Relaxed structures: ZnS

In ZnS, every Zn atom was replaced by Mg or Cd. Each began in the structure of ZnS, and the atoms and the lattice relaxed within its symmetry.

ZnS (P63mc), relaxed in PBE+D3 (CP2K):
{"group": "P6_3mc", "cell": {"a": 3.81, "c": 12.472}, "sites": [["S", "2a", 0, 0, 0.1872], ["S", "2b", "1/3", "2/3", 0.4376], ["Zn", "2a", 0, 0, 0.0001], ["Zn", "2b", "1/3", "2/3", 0.2501]]}
